Crystal record: LaFe2Si (R3m)

The starting structure is a calculated one from the Alexandria database (agm003178319).

Method
Structure relaxed by PBEsol in our DFT code. Also run on that structure: the hybrid HSE06 (our DFT code) and r2SCAN+SOC (VASP). Relaxed separately: the machine-learned potential PET-OMat-S.

Computing times, on virtual CPUs of a shared AMD EPYC server
Method | k-points | One run
PBEsol (our DFT code) | 10×10×10 | 55 s on 1 CPU
r2SCAN (VASP) | 10×10×10 | not given
r2SCAN+SOC (VASP) | 10×10×10 | not given
mBEEF (VASP) | 10×10×10 | not given
HSE12s (our DFT code) | 10×10×10 | 79 s on 12 CPUs
HSE06 (our DFT code) | 10×10×10 | 92 s on 12 CPUs
PET-OMat-S | n/a | under 1 s on 1 CPU
PBEsol+DMFT (w2dynamics) | 10×10×10 | not given
One run is the wall time to compute the 4-atom cell from scratch, at fixed geometry with those k-points, plus any analysis of its bands, orbitals and charges, which differs between methods. DMFT's k-points and times are for primitive cells, which can have fewer atoms, and one run covers its bands and all the iterations of its loop.

HSE06 tends to make a metal's bands too wide and its moments too large, so a GGA is often nearer to measurement. The density of states is a broadened average over interpolated bands, and can be 20% or more from the value at the Fermi level itself. Bulk LaFe2Si was computed with parallel spins. At its relaxed geometry under PBEsol, one antiparallel start ends within 15 meV per magnetic atom, so the true order is left open.

Structure
data_LaFe2Si
_symmetry_space_group_name_H-M 'R3m'
_symmetry_Int_Tables_number 160
_cell_length_a 3.91
_cell_length_b 3.91
_cell_length_c 15.733
_cell_angle_alpha 90
_cell_angle_beta 90
_cell_angle_gamma 120
loop_
_atom_site_label
_atom_site_fract_x
_atom_site_fract_y
_atom_site_fract_z
Si1 0 0 0.8024
Fe1 0 0 0.1943
Fe2 0 0 0.509
La1 0 0 0.0002

Stability
At 0 K, PBEsol finds no imaginary vibration at the zone centre.

Properties
Formation energy (eV/atom): PBEsol gives −0.391, PET-OMat-S gives −0.366
Spin moment per atom (μB): PBEsol gives 0.43, HSE06 gives 1.02, r2SCAN+SOC gives 0.79
Volume per atom (Å³): PBEsol gives 17.36, PET-OMat-S gives 18.15
Bulk modulus (GPa): PBEsol gives 110, PET-OMat-S gives 85
Density of states at E_F (states/eV per atom): PBEsol gives 0.90, HSE06 gives 0.58, r2SCAN+SOC gives 0.69
Shear modulus (GPa): PBEsol gives 53, PET-OMat-S gives 41
Debye temperature from elasticity (K): PBEsol gives 361, PET-OMat-S gives 320

It has no band gap in PBEsol. It has none in HSE12s or HSE06 either. Dynamical mean-field theory (PBEsol+DMFT in w2dynamics; U = 6.6 eV and J = 0.82 eV on Fe d; no 4f states) describes the paramagnet at 600 K. Such results depend on U and J. The paramagnet is a metal whose quasiparticles are damped, so its mass enhancement is rough. It has a mass enhancement of 2.1 and unscreened d moments of up to 0.9 μB.